Relaxed structures from a DFT study of C on Hf's site in HfO2 (Pca21)

They can include metastable forms and reference structures, such as a clean host or a free molecule. Learned potentials proposed many of the starting structures, and made any amorphous part.

A periodic cell (CHf31O64), relaxed in r2SCAN:
96
Lattice="10.4923 0 0 5.2462 -10.0601 0 5.2462 0 -10.1175" pbc="T T T"
Hf 13.397 -6.089 -10.059
Hf 15.935 -3.836 -10.101
Hf 13.309 -1.144 -10.101
C 11.085 -7.69 -9.98
Hf 18.47 -6.213 -10.016
O 14.523 -9.88 -8.875
O 11.837 -0.217 -8.89
O 19.63 -9.925 -8.802
O 11.909 -5.225 -8.82
O 17.149 -5.231 -8.821
O 14.553 -4.874 -8.832
O 9.276 -4.824 -8.84
O 6.706 -0.257 -8.773
O 11.118 -7.777 -8.684
O 16.449 -7.888 -8.327
O 13.805 -7.23 -8.312
O 5.942 -2.867 -8.295
O 11.196 -2.877 -8.323
O 8.588 -2.19 -8.286
O 13.838 -2.248 -8.324
O 8.557 -7.168 -8.236
Hf 5.066 -1.106 -7.664
Hf 12.975 -8.974 -7.616
Hf 18.204 -8.937 -7.631
Hf 7.667 -3.818 -7.57
Hf 10.316 -1.196 -7.619
Hf 15.561 -6.251 -7.536
Hf 10.246 -6.101 -7.505
Hf 12.93 -3.843 -7.545
O 14.323 -9.882 -6.362
O 11.717 -0.203 -6.373
O 9.097 -9.85 -6.301
O 6.416 -5.223 -6.299
O 11.646 -5.189 -6.267
O 14.277 -4.88 -6.304
O 9.039 -4.846 -6.305
O 6.445 -0.165 -6.318
O 12.339 -7.84 -5.917
O 7.153 -7.899 -5.773
O 9.772 -7.209 -5.782
O 7.158 -2.864 -5.763
O 12.397 -2.856 -5.768
O 4.537 -2.177 -5.811
O 9.8 -2.172 -5.788
O 15.007 -7.227 -5.749
Hf 10.66 -8.899 -5.054
Hf 15.926 -8.918 -5.083
Hf 5.396 -3.835 -5.067
Hf 8.055 -1.188 -5.056
Hf 13.311 -1.192 -5.084
Hf 8.024 -6.248 -5.028
Hf 13.257 -6.231 -5.035
Hf 10.656 -3.813 -4.976
O 11.9 -0.195 -3.879
O 9.265 -9.892 -3.781
O 14.533 -9.875 -3.842
O 6.652 -5.231 -3.782
O 11.928 -5.222 -3.756
O 9.285 -4.887 -3.783
O 14.543 -4.848 -3.79
O 6.657 -0.205 -3.806
O 11.212 -7.875 -3.286
O 3.328 -2.205 -3.272
O 8.601 -2.225 -3.308
O 5.967 -7.915 -3.23
O 8.555 -7.239 -3.208
O 13.857 -7.221 -3.212
O 5.95 -2.87 -3.249
O 11.209 -2.877 -3.186
Hf 7.665 -9.014 -2.572
Hf 5.125 -6.187 -2.598
Hf 12.957 -8.931 -2.532
Hf 10.316 -6.224 -2.525
Hf 12.955 -3.875 -2.481
Hf 7.704 -3.841 -2.526
Hf 5.063 -1.196 -2.514
Hf 10.321 -1.13 -2.457
O 14.189 -10.034 -1.388
O 1.383 -0.356 -1.391
O 9.11 -4.797 -1.256
O 6.396 -0.169 -1.281
O 9.083 -9.824 -1.249
O 6.485 -5.266 -1.249
O 11.687 -5.259 -1.23
O 3.853 -5.018 -1.245
O 12.465 -7.894 -0.707
O 9.726 -7.213 -0.722
O 1.972 -2.945 -0.655
O 7.157 -2.868 -0.737
O 4.512 -2.211 -0.75
O 9.815 -2.182 -0.697
O 6.979 -7.869 -0.501
O 4.809 -7.296 -0.512
Hf 10.657 -8.905 -0.008
Hf 5.436 -3.852 0.001
Hf 2.733 -1.137 -0.007

A periodic cell (CHf31O64, charge +2), relaxed in r2SCAN:
96
Lattice="10.4923 0 0 5.2462 -10.0601 0 5.2462 0 -10.1175" pbc="T T T"
Hf 15.934 -8.904 -10.108
Hf 13.38 -6.091 -10.061
C 11.094 -7.695 -9.979
Hf 18.47 -6.229 -10.044
O 5.215 -0.073 -9.027
O 14.542 -9.903 -8.865
O 12.12 -0.051 -8.881
O 17.15 -5.275 -8.831
O 11.898 -5.171 -8.822
O 9.275 -4.831 -8.825
O 14.515 -4.828 -8.844
O 6.662 -0.26 -8.801
O 11.163 -7.725 -8.68
O 11.228 -2.77 -8.408
O 16.386 -7.857 -8.281
O 8.583 -7.23 -8.281
O 13.792 -7.191 -8.29
O 5.938 -2.961 -8.323
O 8.547 -2.171 -8.316
O 13.863 -2.099 -8.289
Hf 12.99 -8.881 -7.561
Hf 7.682 -3.85 -7.592
Hf 12.915 -3.788 -7.562
Hf 10.285 -1.203 -7.57
Hf 18.088 -8.778 -7.459
Hf 15.534 -6.185 -7.53
Hf 10.261 -6.099 -7.499
Hf 5.187 -1.349 -7.431
O 9.044 -9.907 -6.469
O 14.275 -9.844 -6.316
O 6.43 -5.212 -6.295
O 11.638 -5.142 -6.291
O 9.032 -4.844 -6.298
O 14.266 -4.83 -6.307
O 6.444 -0.116 -6.303
O 11.613 -0.148 -6.338
O 12.303 -7.783 -5.941
O 7.044 -2.769 -5.876
O 9.718 -7.232 -5.813
O 12.332 -2.798 -5.816
O 9.728 -2.185 -5.825
O 7.089 -7.871 -5.7
O 14.979 -7.193 -5.745
O 4.466 -2.204 -5.686
Hf 10.635 -8.879 -5.054
Hf 13.235 -1.151 -5.094
Hf 15.836 -8.892 -5.008
Hf 8.024 -6.213 -4.998
Hf 13.242 -6.194 -5.029
Hf 5.389 -3.876 -5.025
Hf 10.635 -3.803 -4.97
Hf 8.022 -1.183 -5.032
O 9.224 -9.869 -3.853
O 11.862 -0.18 -3.856
O 14.494 -9.891 -3.781
O 6.628 -5.238 -3.776
O 11.9 -5.209 -3.773
O 9.272 -4.897 -3.784
O 14.515 -4.853 -3.779
O 6.62 -0.21 -3.792
O 11.208 -7.887 -3.304
O 5.955 -2.88 -3.255
O 8.588 -2.252 -3.338
O 3.29 -2.172 -3.254
O 5.941 -7.921 -3.182
O 8.546 -7.241 -3.203
O 13.84 -7.24 -3.217
O 11.198 -2.863 -3.201
Hf 7.65 -9.01 -2.558
Hf 5.098 -6.2 -2.581
Hf 5.051 -1.186 -2.567
Hf 12.946 -8.954 -2.497
Hf 10.31 -6.249 -2.515
Hf 7.709 -3.867 -2.538
Hf 12.944 -3.865 -2.497
Hf 10.315 -1.139 -2.41
O 1.403 -0.386 -1.365
O 14.172 -10.052 -1.293
O 9.109 -9.831 -1.28
O 9.099 -4.843 -1.268
O 6.379 -0.227 -1.251
O 6.477 -5.286 -1.245
O 11.693 -5.278 -1.25
O 3.851 -5.018 -1.239
O 7.14 -2.903 -0.758
O 9.759 -2.274 -0.754
O 4.504 -2.243 -0.798
O 12.437 -7.886 -0.732
O 9.726 -7.229 -0.696
O 1.956 -2.965 -0.665
O 6.979 -7.895 -0.5
O 4.811 -7.308 -0.501
Hf 2.815 -1.199 -0.09
Hf 5.406 -3.89 -0.018
Hf 10.685 -3.886 -0.024
Hf 8.017 -1.275 -0.03

A periodic cell (CHf31O64, charge +4), relaxed in r2SCAN:
96
Lattice="10.4923 0 0 5.2462 -10.0601 0 5.2462 0 -10.1175" pbc="T T T"
Hf 10.57 -3.923 -10.113
Hf 18.364 -6.199 -9.997
Hf 13.224 -5.995 -9.974
O 19.857 -9.596 -9.125
O 14.609 -9.934 -8.881
O 9.176 -4.806 -8.85
O 11.98 -0.153 -8.888
O 17.071 -5.188 -8.827
O 14.467 -4.785 -8.822
O 6.731 -0.188 -8.829
O 11.796 -5.244 -8.749
O 16.447 -7.813 -8.422
O 11.211 -2.839 -8.378
O 13.785 -7.204 -8.327
O 5.932 -2.833 -8.305
O 8.585 -2.161 -8.274
O 13.832 -2.057 -8.303
O 8.593 -7.155 -8.21
Hf 13.106 -9.038 -7.674
Hf 5.191 -1.098 -7.661
Hf 7.651 -3.796 -7.574
Hf 18.091 -8.799 -7.539
Hf 15.512 -6.205 -7.545
Hf 12.918 -3.772 -7.55
Hf 10.332 -1.235 -7.545
Hf 10.197 -6.049 -7.439
O 11.425 -7.835 -7.213
O 9.106 -9.817 -6.489
O 11.685 -0.134 -6.367
O 14.337 -9.868 -6.284
O 6.411 -5.197 -6.309
O 9.067 -4.774 -6.302
O 14.302 -4.78 -6.307
O 6.516 -0.199 -6.325
O 11.695 -5.147 -6.246
O 12.304 -7.786 -6.016
O 17.568 -7.85 -5.781
O 14.942 -7.205 -5.773
O 12.369 -2.789 -5.823
O 4.574 -2.106 -5.833
O 9.716 -7.104 -5.655
O 7.174 -2.861 -5.744
O 9.794 -2.145 -5.737
Hf 10.589 -8.893 -5.157
Hf 13.304 -1.148 -5.153
Hf 5.411 -3.788 -5.077
Hf 15.874 -8.897 -5.014
Hf 7.987 -6.19 -5.024
Hf 13.306 -6.055 -5.024
Hf 10.664 -3.794 -4.985
Hf 8.035 -1.19 -5.007
O 9.251 -9.865 -3.895
O 11.885 -0.205 -3.896
O 6.62 -5.232 -3.752
O 9.259 -4.805 -3.787
O 14.532 -4.823 -3.792
O 6.601 -0.151 -3.846
O 14.503 -9.875 -3.719
O 11.917 -5.172 -3.734
O 11.229 -7.834 -3.377
O 8.588 -7.208 -3.284
O 13.861 -7.226 -3.303
O 5.988 -2.877 -3.252
O 3.335 -2.201 -3.344
O 5.996 -7.92 -3.177
O 11.228 -2.845 -3.183
O 8.586 -2.167 -3.185
Hf 7.762 -8.993 -2.624
Hf 12.861 -8.848 -2.628
Hf 5.117 -6.202 -2.619
Hf 10.287 -6.17 -2.62
Hf 5.059 -1.215 -2.598
Hf 7.709 -3.852 -2.539
Hf 12.976 -3.839 -2.46
Hf 10.435 -1.141 -2.501
O 1.431 -0.272 -1.382
O 9.225 -9.949 -1.324
O 6.552 -0.305 -1.313
O 14.333 -9.702 -1.175
O 6.383 -5.377 -1.183
O 11.606 -5.281 -1.213
O 3.791 -5.152 -1.243
O 9.069 -4.861 -1.249
O 4.479 -2.324 -0.851
O 12.338 -7.877 -0.792
O 8.087 -7.796 -0.816
O 9.526 -7.402 -0.783
O 7.166 -3.015 -0.663
O 1.927 -2.932 -0.665
O 9.791 -2.094 -0.699
O 4.662 -7.786 -0.317
C 14.773 -8.966 -0.146
Hf 10.754 -9.061 -0.025
Hf 10.646 -3.835 -0.002
Hf 7.986 -1.333 -0.01
Hf 2.767 -1.151 -0.044

A periodic cell (CHf31O64, charge -2), relaxed in r2SCAN:
96
Lattice="10.4923 0 0 5.2462 -10.0601 0 5.2462 0 -10.1175" pbc="T T T"
Hf 18.474 -6.186 -10.096
Hf 15.923 -3.829 -10.099
Hf 13.346 -6.106 -10.041
C 10.785 -7.293 -9.862
O 14.509 -9.886 -8.916
O 19.625 -9.925 -8.856
O 9.269 -4.848 -8.908
O 11.83 -0.222 -8.917
O 11.941 -5.177 -8.825
O 17.15 -5.236 -8.846
O 14.558 -4.889 -8.847
O 6.704 -0.264 -8.81
O 16.424 -7.916 -8.314
O 8.524 -7.183 -8.254
O 5.962 -2.877 -8.297
O 11.207 -2.869 -8.323
O 8.598 -2.207 -8.327
O 13.855 -2.249 -8.341
O 13.762 -7.211 -8.221
Hf 18.225 -8.955 -7.665
Hf 5.096 -1.078 -7.706
Hf 12.918 -8.979 -7.574
Hf 10.341 -6.346 -7.62
Hf 15.573 -6.251 -7.552
Hf 7.73 -3.869 -7.596
Hf 12.954 -3.853 -7.558
Hf 10.306 -1.192 -7.646
O 11.087 -8.176 -7.36
O 9.117 -9.885 -6.355
O 14.376 -9.901 -6.381
O 9.102 -4.879 -6.357
O 11.744 -0.233 -6.409
O 6.465 -5.251 -6.332
O 11.723 -5.306 -6.301
O 14.34 -4.858 -6.332
O 6.54 -0.34 -6.302
O 7.192 -7.937 -5.769
O 12.405 -2.904 -5.773
O 4.545 -2.191 -5.824
O 9.805 -2.209 -5.812
O 15.087 -7.186 -5.734
O 7.206 -2.933 -5.75
O 12.621 -8.044 -5.451
O 9.768 -7.127 -5.549
Hf 10.735 -8.855 -5.187
Hf 15.929 -8.93 -5.119
Hf 8.027 -6.231 -5.05
Hf 10.65 -3.905 -5.062
Hf 5.425 -3.846 -5.101
Hf 8.064 -1.205 -5.068
Hf 13.323 -1.201 -5.13
Hf 13.296 -6.218 -5.022
O 9.256 -9.868 -3.854
O 14.541 -9.88 -3.866
O 11.889 -0.219 -3.927
O 6.637 -5.224 -3.796
O 11.903 -5.235 -3.775
O 9.261 -4.865 -3.793
O 14.533 -4.837 -3.827
O 6.637 -0.229 -3.81
O 5.96 -7.923 -3.261
O 5.931 -2.865 -3.266
O 3.314 -2.178 -3.287
O 8.58 -2.213 -3.285
O 11.14 -7.914 -3.199
O 11.178 -2.877 -3.235
O 8.479 -7.189 -3.111
O 13.848 -7.168 -3.146
Hf 7.68 -9.03 -2.662
Hf 12.927 -8.907 -2.587
Hf 5.109 -6.187 -2.612
Hf 5.071 -1.162 -2.57
Hf 10.273 -6.239 -2.53
Hf 7.686 -3.839 -2.53
Hf 12.918 -3.847 -2.524
Hf 10.318 -1.123 -2.482
O 14.159 -10.035 -1.438
O 1.383 -0.3 -1.428
O 9.073 -9.795 -1.3
O 6.439 -5.229 -1.262
O 3.818 -4.922 -1.305
O 9.075 -4.799 -1.254
O 6.385 -0.171 -1.3
O 11.662 -5.251 -1.246
O 4.514 -2.172 -0.767
O 12.423 -7.893 -0.709
O 4.625 -7.229 -0.666
O 9.686 -7.213 -0.672
O 1.941 -2.914 -0.697
O 7.151 -2.854 -0.745
O 9.821 -2.168 -0.708
O 6.718 -7.684 -0.194
Hf 10.65 -8.909 -0.03
Hf 5.397 -3.83 -0.002
Hf 2.724 -1.109 -0.04
Hf 8.061 -1.13 -0.019

A periodic cell (CHf31O64, charge -4), relaxed in r2SCAN:
96
Lattice="10.4923 0 0 5.2462 -10.0601 0 5.2462 0 -10.1175" pbc="T T T"
Hf 18.571 -6.235 -10.066
Hf 15.896 -3.885 -10.104
Hf 10.613 -3.794 -10.067
O 12.276 -8.003 -9.997
Hf 13.214 -6.196 -10.042
O 14.495 -9.897 -8.946
O 19.643 -9.948 -8.856
O 14.502 -4.895 -8.853
O 11.818 -0.236 -8.918
O 11.855 -5.263 -8.766
O 17.166 -5.289 -8.846
O 9.261 -4.839 -8.828
O 6.68 -0.384 -8.769
O 16.418 -7.925 -8.339
O 8.595 -7.203 -8.296
O 5.918 -2.938 -8.281
O 11.204 -2.878 -8.275
O 13.833 -2.261 -8.339
O 8.608 -2.237 -8.313
O 13.799 -7.193 -8.19
Hf 12.82 -8.93 -7.685
Hf 18.225 -8.95 -7.699
Hf 5.064 -1.121 -7.676
Hf 15.555 -6.246 -7.569
Hf 7.681 -3.875 -7.576
Hf 10.283 -1.177 -7.644
O 11.076 -8.021 -7.485
Hf 10.274 -6.221 -7.452
Hf 12.942 -3.864 -7.533
O 9.092 -9.858 -6.376
O 14.32 -9.88 -6.439
O 11.737 -0.232 -6.401
O 6.415 -5.216 -6.286
O 9.03 -4.872 -6.291
O 14.314 -4.849 -6.306
O 6.484 -0.253 -6.303
O 11.69 -5.232 -6.24
O 7.202 -7.897 -5.924
O 15.055 -7.193 -5.795
O 7.182 -2.859 -5.782
O 4.526 -2.183 -5.824
O 9.81 -2.172 -5.799
O 12.423 -2.86 -5.745
O 12.577 -7.98 -5.452
O 9.761 -7.1 -5.546
Hf 15.946 -8.906 -5.181
Hf 10.716 -8.846 -5.15
Hf 5.42 -3.811 -5.053
Hf 8.05 -1.144 -5.094
Hf 7.966 -6.291 -4.95
Hf 13.348 -6.215 -4.968
Hf 10.662 -3.843 -5.003
Hf 13.327 -1.125 -5.049
O 9.427 -9.973 -3.948
O 14.575 -9.84 -3.895
O 9.306 -4.847 -3.766
O 14.588 -4.823 -3.777
O 6.722 -0.188 -3.8
O 11.904 -0.081 -3.85
O 11.947 -5.216 -3.745
O 6.713 -5.126 -3.723
O 6.002 -7.708 -3.607
O 5.954 -2.789 -3.272
O 3.311 -2.185 -3.26
O 8.604 -2.189 -3.325
O 11.168 -7.903 -3.171
O 8.526 -7.214 -3.157
O 11.205 -2.86 -3.225
O 13.907 -7.16 -3.108
Hf 12.956 -8.874 -2.577
Hf 5.061 -1.107 -2.568
Hf 5.218 -6.193 -2.473
Hf 10.265 -6.231 -2.512
Hf 12.953 -3.863 -2.485
Hf 7.715 -3.776 -2.477
Hf 10.314 -1.128 -2.509
Hf 7.322 -8.77 -2.318
O 14.178 -10.039 -1.452
O 1.362 -0.484 -1.388
O 9.036 -9.784 -1.335
O 9.053 -4.837 -1.259
O 6.386 -0.14 -1.301
O 11.665 -5.27 -1.239
O 6.419 -5.028 -1.202
O 3.819 -4.91 -1.244
C 6.098 -7.781 -0.936
O 4.497 -2.163 -0.753
O 12.469 -7.905 -0.682
O 9.695 -7.201 -0.673
O 7.129 -2.776 -0.707
O 9.782 -2.232 -0.745
O 4.874 -7.181 -0.611
O 1.942 -2.974 -0.645
Hf 10.613 -8.9 -0.055
Hf 2.725 -1.14 -0.052
Hf 8.073 -1.113 -0.016

A periodic cell (CHf31O64, charge -3, atomic moments summing to 0.7 μB), relaxed in r2SCAN:
96
Lattice="10.4923 0 0 5.2462 -10.0601 0 5.2462 0 -10.1175" pbc="T T T"
C 11.137 -7.4 -10.075
Hf 18.553 -6.211 -10.099
Hf 15.891 -3.873 -10.092
Hf 10.643 -3.803 -10.094
Hf 13.171 -6.198 -10.035
O 14.508 -9.885 -8.902
O 17.185 -5.258 -8.859
O 9.306 -4.868 -8.892
O 11.836 -0.207 -8.904
O 19.631 -9.935 -8.84
O 11.937 -5.088 -8.773
O 14.546 -4.916 -8.839
O 6.702 -0.274 -8.79
O 13.865 -2.248 -8.353
O 16.423 -7.904 -8.312
O 8.608 -7.205 -8.293
O 13.693 -7.243 -8.253
O 5.95 -2.895 -8.287
O 11.215 -2.822 -8.304
O 8.601 -2.219 -8.322
Hf 18.231 -8.944 -7.67
Hf 5.088 -1.087 -7.691
Hf 12.89 -8.991 -7.554
Hf 10.384 -6.323 -7.586
Hf 15.555 -6.239 -7.573
Hf 7.72 -3.877 -7.603
Hf 10.301 -1.172 -7.631
Hf 12.977 -3.826 -7.538
O 11.066 -8.174 -7.326
O 14.352 -9.901 -6.37
O 9.106 -4.877 -6.361
O 11.737 -0.221 -6.392
O 9.102 -9.877 -6.341
O 11.729 -5.303 -6.276
O 6.447 -5.246 -6.342
O 14.337 -4.857 -6.318
O 6.516 -0.34 -6.278
O 7.19 -7.908 -5.81
O 15.057 -7.193 -5.768
O 7.201 -2.93 -5.76
O 4.524 -2.189 -5.821
O 9.798 -2.198 -5.795
O 12.402 -2.886 -5.749
O 9.781 -7.098 -5.556
O 12.606 -8.038 -5.423
Hf 10.715 -8.849 -5.159
Hf 15.929 -8.914 -5.118
Hf 5.42 -3.835 -5.091
Hf 8.051 -1.203 -5.054
Hf 13.313 -1.167 -5.082
Hf 8.027 -6.225 -5.041
Hf 13.291 -6.213 -5.001
Hf 10.65 -3.894 -5.045
O 14.534 -9.867 -3.864
O 11.884 -0.17 -3.89
O 9.266 -9.867 -3.84
O 6.642 -5.203 -3.792
O 11.899 -5.221 -3.766
O 9.258 -4.843 -3.781
O 14.527 -4.824 -3.816
O 6.64 -0.216 -3.795
O 5.934 -7.879 -3.329
O 5.921 -2.841 -3.276
O 3.301 -2.173 -3.267
O 8.564 -2.203 -3.282
O 11.138 -7.905 -3.176
O 8.489 -7.193 -3.172
O 11.168 -2.867 -3.237
O 13.833 -7.149 -3.13
Hf 12.926 -8.896 -2.576
Hf 5.101 -6.17 -2.58
Hf 5.056 -1.137 -2.56
Hf 7.601 -8.953 -2.54
Hf 10.246 -6.239 -2.496
Hf 7.682 -3.835 -2.511
Hf 12.902 -3.844 -2.501
Hf 10.302 -1.134 -2.482
O 14.161 -10.034 -1.432
O 1.365 -0.394 -1.415
O 9.067 -9.809 -1.286
O 6.408 -5.15 -1.265
O 3.799 -4.883 -1.294
O 6.38 -0.151 -1.29
O 11.648 -5.246 -1.25
O 9.013 -4.837 -1.236
O 6.98 -7.875 -0.753
O 4.505 -2.162 -0.754
O 12.455 -7.898 -0.692
O 4.776 -7.165 -0.71
O 9.712 -7.204 -0.674
O 1.928 -2.932 -0.667
O 7.133 -2.816 -0.741
O 9.796 -2.206 -0.72
Hf 10.632 -8.887 -0.03
Hf 2.721 -1.126 -0.036
Hf 8.059 -1.119 -0.016

A periodic cell (CHf31O64, charge -1, atomic moments summing to 0.7 μB), relaxed in r2SCAN:
96
Lattice="10.4923 0 0 5.2462 -10.0601 0 5.2462 0 -10.1175" pbc="T T T"
Hf 13.298 -6.149 -10.054
Hf 15.913 -3.865 -10.095
Hf 10.682 -3.833 -10.1
Hf 13.315 -1.132 -10.098
C 11.244 -7.496 -10.012
Hf 18.521 -6.221 -10.032
O 14.509 -9.874 -8.874
O 11.836 -0.21 -8.886
O 19.634 -9.927 -8.793
O 17.174 -5.245 -8.833
O 11.926 -5.146 -8.792
O 14.552 -4.893 -8.833
O 9.3 -4.833 -8.834
O 6.696 -0.287 -8.768
O 11.2 -7.748 -8.672
O 16.455 -7.888 -8.323
O 8.582 -7.18 -8.251
O 13.816 -7.238 -8.304
O 5.938 -2.885 -8.288
O 11.205 -2.837 -8.314
O 8.593 -2.201 -8.288
O 13.845 -2.245 -8.332
Hf 5.067 -1.11 -7.666
Hf 12.935 -8.965 -7.638
Hf 18.215 -8.936 -7.635
Hf 15.56 -6.243 -7.553
Hf 7.673 -3.831 -7.573
Hf 10.305 -1.176 -7.613
Hf 10.286 -6.137 -7.531
Hf 12.947 -3.828 -7.538
O 14.305 -9.873 -6.363
O 11.71 -0.196 -6.369
O 9.088 -9.855 -6.291
O 6.417 -5.221 -6.304
O 11.655 -5.193 -6.267
O 9.048 -4.85 -6.308
O 14.283 -4.875 -6.299
O 6.43 -0.163 -6.311
O 12.338 -7.842 -5.906
O 7.149 -7.89 -5.785
O 9.774 -7.213 -5.788
O 15.005 -7.222 -5.754
O 7.155 -2.858 -5.772
O 12.393 -2.85 -5.754
O 4.527 -2.183 -5.807
O 9.794 -2.167 -5.785
Hf 15.922 -8.91 -5.079
Hf 5.4 -3.838 -5.061
Hf 8.048 -1.181 -5.054
Hf 13.306 -1.183 -5.064
Hf 10.649 -8.899 -5.042
Hf 8.026 -6.241 -5.033
Hf 13.256 -6.225 -5.034
Hf 10.647 -3.823 -4.988
O 11.898 -0.177 -3.868
O 9.27 -9.896 -3.772
O 14.532 -9.87 -3.842
O 6.654 -5.231 -3.78
O 11.921 -5.22 -3.761
O 9.283 -4.884 -3.78
O 14.538 -4.846 -3.787
O 6.66 -0.197 -3.8
O 11.214 -7.874 -3.278
O 5.944 -2.86 -3.255
O 3.322 -2.202 -3.259
O 8.592 -2.224 -3.313
O 5.963 -7.901 -3.241
O 8.558 -7.247 -3.227
O 13.848 -7.215 -3.21
O 11.198 -2.875 -3.196
Hf 5.117 -6.19 -2.564
Hf 7.639 -8.991 -2.522
Hf 12.962 -8.926 -2.52
Hf 10.301 -6.229 -2.507
Hf 12.94 -3.876 -2.478
Hf 7.701 -3.843 -2.517
Hf 5.063 -1.188 -2.508
Hf 10.313 -1.138 -2.456
O 14.192 -10.04 -1.389
O 1.382 -0.404 -1.395
O 6.465 -5.21 -1.261
O 3.833 -4.972 -1.252
O 6.393 -0.154 -1.278
O 9.084 -9.839 -1.249
O 11.678 -5.258 -1.238
O 9.069 -4.827 -1.249
O 12.479 -7.894 -0.701
O 9.751 -7.215 -0.723
O 7.146 -2.835 -0.741
O 4.509 -2.202 -0.742
O 9.802 -2.208 -0.705
O 7.082 -7.964 -0.585
O 4.876 -7.227 -0.561
O 1.958 -2.954 -0.645
Hf 10.643 -8.898 -0.006
Hf 2.721 -1.147 -0.008

A periodic cell (CHf31O64, charge +1, atomic moments summing to 0.9 μB), relaxed in r2SCAN:
96
Lattice="10.4923 0 0 5.2462 -10.0601 0 5.2462 0 -10.1175" pbc="T T T"
Hf 13.397 -6.083 -10.067
Hf 15.933 -3.842 -10.108
C 11.09 -7.705 -9.993
Hf 18.47 -6.21 -10.029
O 14.521 -9.884 -8.873
O 11.865 -0.2 -8.876
O 19.652 -9.964 -8.801
O 11.902 -5.226 -8.821
O 17.147 -5.237 -8.825
O 14.538 -4.86 -8.835
O 9.271 -4.824 -8.836
O 6.697 -0.288 -8.786
O 11.125 -7.8 -8.697
O 16.441 -7.882 -8.32
O 8.566 -7.182 -8.251
O 13.806 -7.225 -8.313
O 5.938 -2.885 -8.29
O 11.184 -2.864 -8.331
O 8.568 -2.168 -8.288
O 13.823 -2.217 -8.317
Hf 12.993 -8.949 -7.605
Hf 18.184 -8.903 -7.598
Hf 7.666 -3.837 -7.565
Hf 5.08 -1.162 -7.625
Hf 10.329 -1.183 -7.604
Hf 15.559 -6.234 -7.535
Hf 10.251 -6.106 -7.507
Hf 12.917 -3.846 -7.541
O 14.322 -9.873 -6.355
O 11.708 -0.19 -6.353
O 9.09 -9.859 -6.317
O 6.42 -5.217 -6.303
O 11.647 -5.178 -6.277
O 9.042 -4.853 -6.31
O 14.274 -4.873 -6.306
O 6.451 -0.163 -6.336
O 12.337 -7.834 -5.926
O 7.143 -7.892 -5.77
O 9.767 -7.215 -5.791
O 15.006 -7.223 -5.753
O 7.154 -2.858 -5.77
O 12.391 -2.846 -5.771
O 4.532 -2.176 -5.798
O 9.792 -2.169 -5.79
Hf 10.658 -8.897 -5.056
Hf 15.914 -8.907 -5.058
Hf 5.398 -3.837 -5.059
Hf 13.301 -1.189 -5.07
Hf 8.025 -6.24 -5.025
Hf 13.257 -6.224 -5.033
Hf 10.652 -3.808 -4.976
Hf 8.055 -1.19 -5.048
O 9.263 -9.884 -3.787
O 14.529 -9.878 -3.825
O 6.649 -5.232 -3.784
O 11.925 -5.218 -3.762
O 9.286 -4.885 -3.787
O 14.54 -4.847 -3.791
O 6.653 -0.2 -3.811
O 11.899 -0.193 -3.848
O 11.216 -7.873 -3.291
O 3.33 -2.2 -3.266
O 8.604 -2.224 -3.301
O 5.973 -7.909 -3.227
O 8.56 -7.235 -3.21
O 13.86 -7.223 -3.215
O 5.958 -2.869 -3.249
O 11.211 -2.873 -3.187
Hf 7.678 -8.992 -2.567
Hf 5.125 -6.183 -2.601
Hf 12.955 -8.924 -2.531
Hf 10.323 -6.219 -2.528
Hf 12.958 -3.877 -2.488
Hf 7.708 -3.849 -2.533
Hf 5.069 -1.193 -2.527
Hf 10.319 -1.139 -2.452
O 14.201 -10.023 -1.366
O 1.383 -0.349 -1.364
O 9.09 -9.828 -1.256
O 6.489 -5.272 -1.251
O 9.115 -4.801 -1.259
O 6.403 -0.176 -1.276
O 11.693 -5.26 -1.236
O 3.858 -5.016 -1.248
O 4.518 -2.217 -0.757
O 12.462 -7.896 -0.706
O 9.726 -7.214 -0.721
O 1.967 -2.948 -0.659
O 7.151 -2.881 -0.739
O 9.806 -2.185 -0.694
O 6.984 -7.878 -0.51
O 4.815 -7.308 -0.52
Hf 10.657 -8.901 -0.007
Hf 5.428 -3.864 -0.003
Hf 2.767 -1.165 -0.037
Hf 8.039 -1.171 -0.018
